Cubic TaRuNiAl from first principles

TaRuNiAl was built from TiRuNiAl (F-43m) by replacing Ti by Ta.

Method
r2SCAN: meta-GGA DFT (our DFT code), gave the structure
HSE06: hybrid DFT (our DFT code), relaxed for itself
PBEsol: plane-wave DFT (our DFT code), relaxed for itself
PET-OMat-S: machine-learned potential, relaxed for itself

Computing times, on virtual CPUs of a shared Intel Xeon server
Method | k-points | One run
r2SCAN (our DFT code) | 11×11×11 | 44 s on 1 CPU
r2SCAN (VASP) | 11×11×11 | not given
PBEsol (our DFT code) | 11×11×11 | 36 s on 1 CPU
r2SCAN+rVV10 (VASP) | 11×11×11 | not given
rMS-RPBEl (VASP) | 11×11×11 | not given
HSE06 (our DFT code) | 9×9×9 | 52 s on 4 CPUs
HISS (our DFT code) | 9×9×9 | 45 s on 4 CPUs
RPA@PBEsol (VASP) | n/a | not given
PET-OMat-S | n/a | under 1 s on 1 CPU
One run is the wall time to compute the 4-atom cell from scratch, at fixed geometry with those k-points, plus any analysis of its bands, orbitals and charges, which differs between methods. The RPA's time for a cell covers about twenty starts of its program, on the primitive cell and several k-meshes, which count as one run.

The properties listed below are for a state with no moment on Ni. The Fermi velocity is from interpolated bands, which at times puts it 10 to 20% too low. HSE06 tends to make a metal's bands too wide and its moments too large, so a GGA is often nearer to measurement. The density of states is a broadened average over interpolated bands, and can be 20% or more from the value at the Fermi level itself. A review of the runs doubts the density of states, as the average over energy may be far from the value at the Fermi level itself, and can even change the other way.

Structure
The crystal is cubic (F-43m). Its primitive cell in POSCAR format:
TaRuNiAl
1.0
0 3.0359 3.0359
3.0359 0 3.0359
3.0359 3.0359 0
Al Ta Ni Ru
1 1 1 1
Direct
0.5 0.5 0.5
0 0 0
0.75 0.75 0.75
0.25 0.25 0.25

Properties
Property | r2SCAN | HSE06 | PBEsol | PET-OMat-S
Formation energy (eV/atom) | −0.521 | −0.574 | −0.472 | −0.472
Volume per atom (Å³) | 13.99 | 13.91 | 13.85 | 14.27
Bulk modulus (GPa) | n/a | n/a | 227 | 206
Density of states at E_F (states/eV per atom) | 0.77 | 0.57 | 0.82 | n/a
Shear modulus (GPa) | n/a | n/a | 45 | 36
Highest phonon at Γ (cm⁻¹) | 299 | 295 | 298 | 286
Mean Fermi velocity (10⁵ m/s) | 3.4 | 4.6 | 3.2 | n/a

It has no band gap in r2SCAN, and the states at the Fermi level are mainly Ni d, Ta d and Ru d. It has none in HSE06 or HISS either.

Stability
At 0 K, r2SCAN finds no imaginary vibration at the zone centre, though HSE06 finds it unstable against strain. The RPA's numerical error is about 5 meV per atom in a crystal with a clear gap and 15 in one without (40 in a magnetic metal), or at times three times that, so it doesn't resolve smaller differences. Its formation energies count from magnetic elements whose own energies can be 0.1 to 0.2 eV per atom off. In RPA@PBEsol (VASP), at the r2SCAN geometry and so with some strain energy, this crystal's formation energy from the elements is −0.471 eV/atom.